Relaxed structures: SiO2

In SiO2, every Si atom was replaced by Ge or Sn. Each began in the structure of SiO2, and the atoms and the lattice relaxed within its symmetry.

GeO2 (P1), relaxed in r2SCAN (VASP):
12
Lattice="5.1555 0.013 -0.3272 -1.633 7.2886 0.1738 -1.2174 -3.7781 6.3138" pbc="T T T"
Ge 4.948 0.031 -0.205
O 0.254 4.106 0.419
O 4.253 1.489 0.455
O 1.151 -0.46 1.1
Ge 0.796 5.66 1.051
Ge -0.343 2.912 1.571
O 3.455 3.713 1.968
O 1.415 5.403 2.682
O 0.919 2.577 2.754
Ge 2.118 3.831 3.059
O -2.42 3.76 5.003
O 0.791 2.392 6.217

GeO2 (P1), relaxed in HSE06 (VASP):
12
Lattice="5.1743 0.0161 -0.3261 -1.6333 7.2981 0.1944 -1.2215 -3.7665 6.3312" pbc="T T T"
Ge 4.968 0.044 -0.208
O 2.024 6.209 -0.045
O 4.323 1.512 0.45
O 0.242 4.134 0.463
O 1.156 -0.468 1.069
Ge 0.807 5.678 1.073
Ge -0.339 2.923 1.592
O 3.465 3.657 2.017
O 1.443 5.403 2.683
O 0.919 2.608 2.768
Ge 2.126 3.837 3.081
O 2.705 3.794 4.702

SnO2 (P1), relaxed in r2SCAN (VASP):
12
Lattice="5.7773 0.031 -0.3486 -1.8056 8.1611 0.1996 -1.3573 -4.2277 7.021" pbc="T T T"
Sn 5.549 0.053 -0.206
O 4.797 1.698 0.502
O 0.309 4.626 0.51
O 1.288 -0.508 1.229
Sn 0.915 6.361 1.19
Sn -0.371 3.266 1.746
O 3.872 4.168 2.179
O 1.607 6.02 2.991
O 1.038 2.911 3.063
Sn 2.398 4.278 3.42
O -2.678 4.159 5.567
O 0.905 2.739 6.95

SnO2 (P1), relaxed in HSE06 (VASP):
12
Lattice="5.8011 0.0281 -0.345 -1.8158 8.169 0.2193 -1.3542 -4.2134 7.0582" pbc="T T T"
Sn 5.59 0.063 -0.212
O 2.299 6.991 -0.001
O 4.89 1.716 0.492
O 0.28 4.66 0.573
O 1.317 -0.505 1.179
Sn 0.933 6.379 1.217
Sn -0.382 3.277 1.776
O 3.852 4.068 2.229
O 1.64 6.019 2.997
O 1.009 2.955 3.101
Sn 2.393 4.279 3.455
O 3.063 4.211 5.253
